Crystal record: W3SnC (Pm-3m)

This crystal was modelled from Mn3SnC (Pm-3m) by replacing Mn by W.

Structure relaxed by PBEsol in the program VASP. Relaxed separately: the machine-learned potential SevenNet-l3i5.

Computing times, on virtual CPUs of a shared server
Method | k-points | One run
PBEsol (VASP) | 10×10×10 | 38 s on 1 CPU
r2SCAN (VASP) | 10×10×10 | 79 s on 1 CPU
SevenNet-l3i5 | n/a | under 1 s on 1 CPU
One run is the wall time to compute the 5-atom cell from scratch, at fixed geometry with those k-points, plus any analysis of its bands, orbitals and charges, which differs between methods.

A machine-learned potential finds that this structure, once disturbed, distorts and gains at least 9 meV per atom. The density of states is a broadened average over interpolated bands, and can be 20% or more from the value at the Fermi level itself. The formation energy's elemental references include diamond-cubic C.

Property | PBEsol | SevenNet-l3i5
Formation energy (eV/atom) | 0.345 | 0.334
Volume per atom (Å³) | 14.69 | 15.29
Bulk modulus (GPa) | n/a | 229
Density of states at E_F (states/eV per atom) | 0.53 | n/a
Highest phonon at Γ (cm⁻¹) | 679 | 439

It has no band gap in PBEsol, and the states at the Fermi level are mainly W d.

At 0 K, PBEsol finds it unstable, with imaginary vibration at the zone centre (down to 63i cm⁻¹). In PBEsol it is unstable against its elements.

Cubic, Pm-3m (No. 221), with a = 4.187 Å
C 1b (1/2, 1/2, 1/2)
W 3c (0, 1/2, 1/2)
Sn 1a (0, 0, 0)